Crystal record: CuFeSb (R3m)

The starting structure is a calculated one from the Alexandria database (agm003270322).

The geometry is from r2SCAN (our DFT code, 500 eV cutoff) under symmetry constraints. Single-point runs followed with the hybrid HSE06 (our DFT code). Values from PBEsol (our DFT code) follow a separate relaxation.

Computing times, on virtual CPUs of a shared AMD EPYC server
Method | k-points | One run
r2SCAN (our DFT code) | 10×10×10 | 2 min on 2 CPUs
r2SCAN (VASP) | 10×10×10 | not given
PBEsol (our DFT code) | 10×10×10 | 2.2 min on 1 CPU
r2SCAN (our DFT code, second run) | 10×10×10 | 2.4 min on 1 CPU
HSE06 (our DFT code) | 10×10×10 | 2.5 min on 16 CPUs
PBEsol+DMFT (w2dynamics) | 10×10×10 | not given
One run is the wall time to compute the 6-atom cell from scratch, at fixed geometry with those k-points, plus any analysis of its bands, orbitals and charges, which differs between methods. DMFT's k-points and times are for primitive cells, which can have fewer atoms, and one run covers its bands and all the iterations of its loop.

r2SCAN tends to overstate a metal's moments. HSE06 tends to make a metal's bands too wide and its moments too large, so a GGA is often nearer to measurement. Bulk CuFeSb was computed with parallel spins. At its relaxed geometry under PBEsol, one antiparallel start ends within 15 meV per magnetic atom, so the true order is left open. That test may not hold for r2SCAN, which finds much larger moments.

The crystal is trigonal (R3m). Its primitive cell in JSON:
{"lattice_angstrom": [[-4.1385, 0.0, 0.0], [-2.0693, -3.5841, 0.0], [2.0693, 1.1947, 6.7444]], "species": ["Fe", "Fe", "Cu", "Cu", "Sb", "Sb"], "fractional": [[0.0035, 0.0035, 0.0105], [0.6366, 0.6366, 0.9098], [0.5079, 0.5079, 0.5238], [0.3815, 0.3815, 0.1444], [0.7696, 0.7696, 0.3088], [0.2482, 0.2482, 0.7446]]}

At 0 K, the machine-learned potential SevenNet-l3i5 finds no imaginary vibration in a supercell of 24 atoms. In r2SCAN it is unstable against its elements.

Property | Method and value
Formation energy (eV/atom) | r2SCAN gives 0.098, PBEsol gives 0.084
Spin moment per atom (μB) | r2SCAN gives 0.93, HSE06 gives 1.02, PBEsol gives 0.70
Volume per atom (Å³) | r2SCAN gives 16.67, PBEsol gives 15.76
Bulk modulus (GPa) | PBEsol gives 110

It has no band gap in r2SCAN. It has none in HSE06 either. Dynamical mean-field theory (PBEsol+DMFT in w2dynamics; U = 6.6 eV and J = 0.82 eV on Fe d; a static U of 2 eV on Sb p) describes the paramagnet at 600 K. Such results depend on U and J, and some true Mott insulators stay metals. The paramagnet is a bad metal, in which d electrons of Fe scatter too strongly to form quasiparticles, so it has no mass enhancement. It has unscreened d moments of up to 2.5 μB.

A sample of this composition has been made, with a cell that fits P4/nmm (Sirohi et al., 2014).